Relaxed structures: SiGe

In SiGe, every Ge atom was replaced by C or Sn. Each began in the structure of SiGe, and the atoms and the lattice relaxed within its symmetry.

SiGe (C2/c), relaxed in LDA (CP2K):
{"group": "C2/c", "cell": {"a": 9.451, "b": 6.702, "c": 6.693, "beta": 134.83}, "sites": [["Ge", "8f", 0.1059, 0.1064, 0.5059], ["Si", "8f", 0.0978, 0.403, 0.7009]]}

SiC (C2/c), relaxed in r2SCAN (our DFT code):
{"group": "C2/c", "cell": {"a": 7.256, "b": 5.61, "c": 5.158, "beta": 128.14}, "sites": [["C", "8f", 0.069, 0.0654, 0.6759], ["Si", "8f", 0.1459, 0.3655, 0.5635]]}

SiC (C2/c), relaxed in PBEsol (our DFT code):
{"group": "C2/c", "cell": {"a": 7.256, "b": 5.612, "c": 5.104, "beta": 128.17}, "sites": [["C", "8f", 0.0674, 0.0642, 0.6755], ["Si", "8f", 0.146, 0.3652, 0.565]]}

SiC (C2/c), relaxed in LDA (CP2K):
{"group": "C2/c", "cell": {"a": 7.195, "b": 5.559, "c": 5.085, "beta": 128.07}, "sites": [["C", "8f", 0.0674, 0.0649, 0.675], ["Si", "8f", 0.1463, 0.3659, 0.5647]]}

SiSn (C2/c), relaxed in r2SCAN (our DFT code):
{"group": "C2/c", "cell": {"a": 9.956, "b": 7.393, "c": 7.147, "beta": 131.63}, "sites": [["Si", "8f", 0.084, 0.4171, 0.6867], ["Sn", "8f", 0.1256, 0.1214, 0.5236]]}

SiSn (C2/c), relaxed in PBEsol (our DFT code):
{"group": "C2/c", "cell": {"a": 9.831, "b": 7.314, "c": 7.099, "beta": 130.92}, "sites": [["Si", "8f", 0.0825, 0.4129, 0.6833], ["Sn", "8f", 0.1322, 0.1208, 0.5222]]}

SiSn (C2/c), relaxed in LDA (CP2K):
{"group": "C2/c", "cell": {"a": 9.828, "b": 7.256, "c": 7.035, "beta": 131.92}, "sites": [["Si", "8f", 0.0851, 0.415, 0.688], ["Sn", "8f", 0.1251, 0.12, 0.5222]]}
